Mg3Zn3S2Se2Te2 (C2)

Mg3Zn3S2Se2Te2 was modelled from Hg3SSeTe (Imm2; itself made from HgTe by substitution) by replacing Hg by Mg, then replacing 50% of the Mg by Zn in an ordered pattern.

How was it computed?
Structure relaxed by HSE06 in our DFT code. Relaxed separately: r2SCAN (our DFT code), r2SCAN+SOC (our DFT code) and the machine-learned potential MACE-MPA-0.

Computing times, on virtual CPUs of a shared AMD EPYC server
Method | k-points | One run
HSE06 (our DFT code) | 3×3×3 | 71 s on 2 CPUs
r2SCAN (our DFT code) | 5×4×5 | 2.3 min on 1 CPU
mBEEF (VASP) | 5×4×5 | not given
r2SCAN+SOC (our DFT code) | 5×4×5 | 97 s on 4 CPUs
TPSSh (VASP) | 3×3×3 | not given
MACE-MPA-0 | n/a | under 1 s on 1 CPU
One run is the wall time to compute the 12-atom cell from scratch, at fixed geometry with those k-points, plus any analysis of its bands, orbitals and charges, which differs between methods. Semilocal runs correct the energies, forces and stresses of HSE06 (our DFT code) for a coarse k-mesh, and a single run's time leaves them out.

The formation energy's elemental references include the S8 molecule. The HSE06 k-mesh is coarse, which can put its gap about 0.05 eV off.

What does the calculation predict?
Property | HSE06 | r2SCAN | r2SCAN+SOC | MACE-MPA-0
Band gap (eV) | 2.36 | 1.97 | 1.78 | n/a
Formation energy (eV/atom) | −1.059 | −1.074 | −1.071 | −0.914
Volume per atom (Å³) | 25.48 | 25.26 | 25.26 | 26.29
Bulk modulus (GPa) | n/a | n/a | n/a | 47
Harmonic-mean electron mass (m_e) | n/a | 0.189 | 0.188 | n/a
Harmonic-mean hole mass (m_e) | n/a | n/a | 0.39 | n/a

In HSE06 the gap is direct in this ordered cell.

What is known of its stability?
At 0 K, HSE06 finds no imaginary vibration at the zone centre. Its HSE06 energy of mixing from Mg3SSeTe and Zn3SSeTe in the Imm2 structure is −14 meV/atom.

Where are the atoms?
Monoclinic, C2 (No. 5), with a = 5.912 Å, b = 17.495 Å, c = 5.913 Å, β = 90.2°
S 4c (0.242, 0.2524, 0.259)
Se 4c (0.249, 0.9137, 0.248)
Te 4c (0.247, 0.0831, 0.746)
Zn 2a (0, 0.9933, 0), 2b (0, 0.4919, 1/2), 2b (0, 0.1767, 1/2)
Mg 2a (0, 0.3284, 0), 2b (0, 0.8290, 1/2), 2a (0, 0.6823, 0)